Orthorhombic In2BiSbO8 from first principles

This crystal was modelled from InBiO4 (Cmmm) by replacing 50% of the Bi by Sb in an ordered pattern.

r2SCAN: meta-GGA DFT (VASP), gave the structure
HSE06: hybrid DFT (VASP), at the r2SCAN geometry
PBEsol: plane-wave DFT (VASP), relaxed for itself

Computing times, on virtual CPUs of a shared Intel Xeon server
Method | k-points | One run
r2SCAN (VASP) | 6×6×6 | not given
r2SCAN (GPAW) | 6×6×6 | 7.9 min on 8 CPUs
PBEsol (VASP) | 6×6×6 | not given
rSCAN (VASP) | 6×6×6 | not given
SCAN0 (VASP) | 3×3×3 | not given
HSE06 (VASP) | 3×3×3 | not given
RPA@r2SCAN (VASP) | n/a | not given
One run is the wall time to compute the 12-atom cell from scratch, at fixed geometry with those k-points, plus any analysis of its bands, orbitals and charges, which differs between methods. The RPA's time for a cell covers about twenty starts of its program, on the primitive cell and several k-meshes, which count as one run.

Spin-orbit coupling is left out of the properties listed below, though the crystal holds Bi and Sb.

The crystal is orthorhombic (Immm). Its primitive cell in extended XYZ format, in Å:
12
Lattice="3.3641 -3.5017 3.2756 3.3641 3.5017 3.2756 -3.3641 3.5017 3.2756" pbc="T T T"
O -1.39 3.502 3.276
O 2.03 0 3.276
O 1.39 3.502 3.276
O 1.335 3.502 6.551
O 0 1.305 5.002
O 0 1.305 1.549
O 3.364 2.196 8.277
O 3.364 2.196 4.825
In 0 3.502 4.896
In 3.364 0 4.931
Sb 0 0 0
Bi 0 0 3.276

In has 6 O at 2.13 to 2.20 Å; Bi has 6 O at 2.03 to 2.16 Å; Sb has 6 O at 1.97 to 2.03 Å.

At 0 K, PBEsol finds no imaginary vibration at the zone centre. The RPA's numerical error is about 5 meV per atom in a crystal with a clear gap and 15 in one without, or at times three times that, so it doesn't resolve smaller differences. In RPA@r2SCAN (VASP), at the r2SCAN geometry, this crystal's formation energy from the elements is −1.498 eV/atom, and its energy of mixing from InBiO4 and InSbO4 in the Cmmm structure is 2.5 meV/atom.

Method | Band gap (eV) | Formation energy (eV/atom) | Volume per atom (Å³)
r2SCAN | 0.22 | −1.539 | 12.86
HSE06 | 1.25 | n/a | n/a
PBEsol | 0.00 | −1.408 | 12.92

The r2SCAN gap is so narrow that the bands may be crossed or inverted. In GPAW, r2SCAN gives a band gap of 0.34 eV. SCAN0 typically makes a semiconductor's gap 0.7 eV too wide. The hybrid SCAN0 in the program VASP disagrees on the band gap, giving 2.21 eV. rMGGAC in the program VASP has no result, as it failed a test of convergence.